Relaxed structures: CrPI

Sheets with different numbers of (0001) layers were taken from layered CrPI, stacked as in the bulk. Indices refer to the conventional cell of the ordered crystal (R3m). Each sheet stands free in vacuum, and its atoms and in-plane lattice relaxed.

CrPI (R3m), spin-polarized, relaxed in rev-vdW-DF2 (VASP):
{"group": "R3m", "cell": {"a": 3.537, "c": 18.516}, "sites": [["Cr", "3a", 0, 0, 0.6516], ["I", "3a", 0, 0, 0.4246], ["P", "3a", 0, 0, 0.2575]]}

A sheet of CrPI (R3m), 1 layer, spin-polarized, relaxed in rev-vdW-DF2 (VASP):
3
Lattice="3.5695 0 0 -1.7847 3.0913 0 0 0 16.0981" pbc="T T F"
P 1.785 1.03 6.534
Cr 0 2.061 7.594
I 1.785 1.03 9.606

A sheet of CrPI (R3m), 2 layers, spin-polarized, relaxed in rev-vdW-DF2 (VASP):
6
Lattice="3.5542 0 0 -1.7771 3.078 0 0 0 22.2673" pbc="T T F"
P 1.777 1.026 6.558
Cr 0 2.052 7.621
I 1.777 1.026 9.603
P 0 0 12.65
Cr 1.777 1.026 13.774
I 0 0 15.768

A sheet of CrPI (R3m), 3 layers, spin-polarized, relaxed in rev-vdW-DF2 (VASP):
9
Lattice="3.5492 0 0 -1.7746 3.0737 0 0 0 28.4366" pbc="T T F"
P 1.775 1.025 6.564
Cr 0 2.049 7.628
I 1.775 1.025 9.612
P 0 0 12.665
Cr 1.775 1.025 13.791
I 0 0 15.754
P 0 2.049 18.821
Cr 0 0 19.945
I 0 2.049 21.941

A sheet of CrPI (R3m), 4 layers, spin-polarized, relaxed in rev-vdW-DF2 (VASP):
12
Lattice="3.5463 0 0 -1.7732 3.0712 0 0 0 34.6058" pbc="T T F"
P 1.773 1.024 6.556
Cr 0 2.047 7.622
I 1.773 1.024 9.606
P 0 0 12.663
Cr 1.773 1.024 13.79
I 0 0 15.756
P 0 2.047 18.841
Cr 0 0 19.966
I 0 2.047 21.931
P 1.773 1.024 25
Cr 0 2.047 26.126
I 1.773 1.024 28.122
